Relaxed structures: LiCu2F6

In LiCu2F6, every Cu atom was replaced by Na, K, In or Au. Each began in the structure of LiCu2F6, and the atoms and the lattice relaxed within its symmetry.

LiCu2F6 (P321), spin-polarized, unstable to distortion according to a learned potential, relaxed in r2SCAN (VASP):
{"group": "P321", "cell": {"a": 4.972, "c": 4.343}, "sites": [["Cu", "2d", "1/3", "2/3", 0.2667], ["F", "3e", 0, 0.6382, 0], ["F", "3f", 0, 0.3367, 0.5], ["Li", "1a", 0, 0, 0]]}

LiCu2F6 (P321), spin-polarized, unstable to distortion according to a learned potential, relaxed in PBEsol (VASP) (doubtful):
{"group": "P321", "cell": {"a": 4.972, "c": 4.391}, "sites": [["Cu", "2d", "1/3", "2/3", 0.2648], ["F", "3e", 0, 0.6324, 0], ["F", "3f", 0, 0.3454, 0.5], ["Li", "1a", 0, 0, 0]]}

LiNa2F6 (P321), unstable to distortion according to a learned potential, relaxed in PBEsol (VASP):
{"group": "P321", "cell": {"a": 5.923, "c": 3.377}, "sites": [["F", "3e", 0, 0.6767, 0], ["F", "3f", 0, 0.2658, 0.5], ["Li", "1a", 0, 0, 0], ["Na", "2d", "1/3", "2/3", 0.3684]]}

LiK2F6 (P-62m), unstable to distortion according to a learned potential, relaxed in PBEsol (VASP):
{"group": "P-62m", "cell": {"a": 6.51, "c": 3.417}, "sites": [["F", "3f", 0, 0.7011, 0], ["F", "3g", 0, 0.2387, 0.5], ["K", "2d", "1/3", "2/3", 0.5], ["Li", "1a", 0, 0, 0]]}

LiIn2F6 (P321), unstable to distortion according to a learned potential, relaxed in r2SCAN (VASP):
{"group": "P321", "cell": {"a": 5.485, "c": 4.793}, "sites": [["F", "3e", 0, 0.6629, 0], ["F", "3f", 0, 0.337, 0.5], ["In", "2d", "1/3", "2/3", 0.2642], ["Li", "1a", 0, 0, 0]]}

LiIn2F6 (P321), unstable to distortion according to a learned potential, relaxed in PBEsol (VASP):
{"group": "P321", "cell": {"a": 5.489, "c": 4.809}, "sites": [["F", "3e", 0, 0.6612, 0], ["F", "3f", 0, 0.3381, 0.5], ["In", "2d", "1/3", "2/3", 0.2644], ["Li", "1a", 0, 0, 0]]}

LiAu2F6 (P321), unstable to distortion according to a learned potential, relaxed in r2SCAN (VASP):
{"group": "P321", "cell": {"a": 5.477, "c": 4.941}, "sites": [["Au", "2d", "1/3", "2/3", 0.25], ["F", "3e", 0, 0.6654, 0], ["F", "3f", 0, 0.3756, 0.5], ["Li", "1a", 0, 0, 0]]}

LiAu2F6 (P321), unstable to distortion according to a learned potential, relaxed in PBEsol (VASP):
{"group": "P321", "cell": {"a": 5.445, "c": 4.973}, "sites": [["Au", "2d", "1/3", "2/3", 0.2517], ["F", "3e", 0, 0.6606, 0], ["F", "3f", 0, 0.373, 0.5], ["Li", "1a", 0, 0, 0]]}

LiAu2F6 (P321), held on the lattice of LiCu2F6, relaxed in r2SCAN (VASP):
{"group": "P321", "cell": {"a": 4.972, "c": 4.344}, "sites": [["Au", "2d", "1/3", "2/3", 0.3056], ["F", "3e", 0, 0.6403, 0], ["F", "3f", 0, 0.2582, 0.5], ["Li", "1a", 0, 0, 0]]}

LiAu2F6 (P321), held on the lattice of LiCu2F6, relaxed in PBEsol (VASP):
{"group": "P321", "cell": {"a": 4.972, "c": 4.391}, "sites": [["Au", "2d", "1/3", "2/3", 0.3029], ["F", "3e", 0, 0.6383, 0], ["F", "3f", 0, 0.2604, 0.5], ["Li", "1a", 0, 0, 0]]}
